Relaxed structures: RuRhCo2Al4

A uniaxial stress strained RuRhCo2Al4 along [010]. Positive strain is tensile. Indices refer to the conventional cell of the ordered crystal (Pmm2). The atoms and the rest of the lattice relaxed, so that the only stress is the imposed one.

RuRhCo2Al4 (Pmm2), -0.8% uniaxial strain along [010], relaxed in PBEsol (VASP):
{"group": "Pmm2", "cell": {"a": 2.935, "b": 4.063, "c": 16.382}, "sites": [["Al", "1a", 0, 0, 0.2521], ["Al", "1a", 0, 0, 0.5071], ["Al", "1a", 0, 0, 0.7478], ["Al", "1a", 0, 0, 0.994], ["Al", "1b", 0, 0.5, 0.1234], ["Al", "1b", 0, 0.5, 0.384], ["Al", "1b", 0, 0.5, 0.6269], ["Al", "1b", 0, 0.5, 0.8656], ["Co", "1c", 0.5, 0, 0.6283], ["Co", "1c", 0.5, 0, 0.8675], ["Co", "1d", 0.5, 0.5, 0.5093], ["Co", "1d", 0.5, 0.5, 0.7468], ["Rh", "1d", 0.5, 0.5, 0.2529], ["Rh", "1d", 0.5, 0.5, 0.9901], ["Ru", "1c", 0.5, 0, 0.1217], ["Ru", "1c", 0.5, 0, 0.3826]]}

RuRhCo2Al4 (Pmm2), +0.8% uniaxial strain along [010], relaxed in PBEsol (VASP):
{"group": "Pmm2", "cell": {"a": 2.92, "b": 4.129, "c": 16.337}, "sites": [["Al", "1a", 0, 0, 0.2519], ["Al", "1a", 0, 0, 0.5069], ["Al", "1a", 0, 0, 0.7479], ["Al", "1a", 0, 0, 0.994], ["Al", "1b", 0, 0.5, 0.1235], ["Al", "1b", 0, 0.5, 0.3838], ["Al", "1b", 0, 0.5, 0.6268], ["Al", "1b", 0, 0.5, 0.8658], ["Co", "1c", 0.5, 0, 0.6282], ["Co", "1c", 0.5, 0, 0.8679], ["Co", "1d", 0.5, 0.5, 0.5089], ["Co", "1d", 0.5, 0.5, 0.7469], ["Rh", "1d", 0.5, 0.5, 0.2529], ["Rh", "1d", 0.5, 0.5, 0.9906], ["Ru", "1c", 0.5, 0, 0.1218], ["Ru", "1c", 0.5, 0, 0.3823]]}

RuRhCo2Al4 (Pmm2), +1.6% uniaxial strain along [010], relaxed in PBEsol (VASP):
{"group": "Pmm2", "cell": {"a": 2.913, "b": 4.161, "c": 16.315}, "sites": [["Al", "1a", 0, 0, 0.2519], ["Al", "1a", 0, 0, 0.5069], ["Al", "1a", 0, 0, 0.748], ["Al", "1a", 0, 0, 0.994], ["Al", "1b", 0, 0.5, 0.1235], ["Al", "1b", 0, 0.5, 0.3837], ["Al", "1b", 0, 0.5, 0.6267], ["Al", "1b", 0, 0.5, 0.8659], ["Co", "1c", 0.5, 0, 0.6282], ["Co", "1c", 0.5, 0, 0.8681], ["Co", "1d", 0.5, 0.5, 0.5087], ["Co", "1d", 0.5, 0.5, 0.7469], ["Rh", "1d", 0.5, 0.5, 0.2529], ["Rh", "1d", 0.5, 0.5, 0.9908], ["Ru", "1c", 0.5, 0, 0.1218], ["Ru", "1c", 0.5, 0, 0.3821]]}

RuRhCo2Al4 (Pmm2), +1.6% uniaxial strain along [010], other dimensions held, relaxed in PBEsol (VASP):
{"group": "Pmm2", "cell": {"a": 2.927, "b": 4.161, "c": 16.36}, "sites": [["Al", "1a", 0, 0, 0.2519], ["Al", "1a", 0, 0, 0.5068], ["Al", "1a", 0, 0, 0.748], ["Al", "1a", 0, 0, 0.9942], ["Al", "1b", 0, 0.5, 0.1235], ["Al", "1b", 0, 0.5, 0.3836], ["Al", "1b", 0, 0.5, 0.6267], ["Al", "1b", 0, 0.5, 0.8659], ["Co", "1c", 0.5, 0, 0.6282], ["Co", "1c", 0.5, 0, 0.868], ["Co", "1d", 0.5, 0.5, 0.5087], ["Co", "1d", 0.5, 0.5, 0.7469], ["Rh", "1d", 0.5, 0.5, 0.2528], ["Rh", "1d", 0.5, 0.5, 0.9907], ["Ru", "1c", 0.5, 0, 0.1219], ["Ru", "1c", 0.5, 0, 0.3821]]}
